Sn6Se11S (Cm)

Sn6Se11S was modelled from SnS2 (R-3m) by replacing 91.7% of the S by Se in an ordered pattern.

Method
VASP relaxed the cell in r2SCAN+D3(BJ), with PBE PAW potentials (S, Se, Sn_d), a 450 eV cutoff, Gaussian smearing of 0.02 eV. That geometry also served for the hybrid HSE06+D3(BJ) (VASP). A copy was also relaxed with rev-vdW-DF2 (VASP).

Computing times, on virtual CPUs of a shared Intel Xeon server
Method | k-points | One run
r2SCAN+D3(BJ) (VASP) | 6×4×6 | not given
r2SCAN+D3(BJ) (GPAW) | 6×4×6 | 65 min on 8 CPUs
rev-vdW-DF2 (VASP) | 6×4×6 | not given
HSE06+D3(BJ) (VASP) | 3×2×3 | not given
One run is the wall time to compute the 18-atom cell from scratch, at fixed geometry with those k-points, plus any analysis of its bands, orbitals and charges, which differs between methods.

The formation energy's elemental references include the S8 molecule.

Structure
The crystal is monoclinic (Cm). Its primitive cell in POSCAR format:
Sn6Se11S
1.0
-3.8155 0 0
0 -6.5998 -0.0014
-1.9077 1.1036 18.5741
Se S Sn
11 1 6
Direct
0.7901 0.0713 0.4199
0.2899 0.5687 0.4203
0.2104 0.9296 0.5791
0.6257 0.1247 0.7486
0.1254 0.625 0.7491
0.3748 0.8741 0.2503
0.875 0.3758 0.2499
0.9578 0.6809 0.0844
0.4578 0.1807 0.0845
0.0428 0.3188 0.9144
0.5428 0.8188 0.9144
0.7062 0.4322 0.5877
0.0003 0.9998 0.9994
0.5003 0.4998 0.9994
0.8322 0.7224 0.3357
0.3326 0.2225 0.3347
0.168 0.2796 0.6639
0.6679 0.7752 0.6641

Properties
Band gap (eV): r2SCAN+D3(BJ) gives 0.95, HSE06+D3(BJ) gives 1.37, rev-vdW-DF2 gives 0.37
Formation energy (eV/atom): r2SCAN+D3(BJ) gives −0.449, rev-vdW-DF2 gives −0.352
Volume per atom (Å³): r2SCAN+D3(BJ) gives 25.98, rev-vdW-DF2 gives 25.93

In r2SCAN+D3(BJ) the gap is indirect; the valence edge is mainly Se p; the conduction edge is mainly Sn s and Se p.

Stability
At 0 K, the machine-learned potential MACE-MPA-0+D3(BJ) finds no imaginary vibration in a supercell of 72 atoms.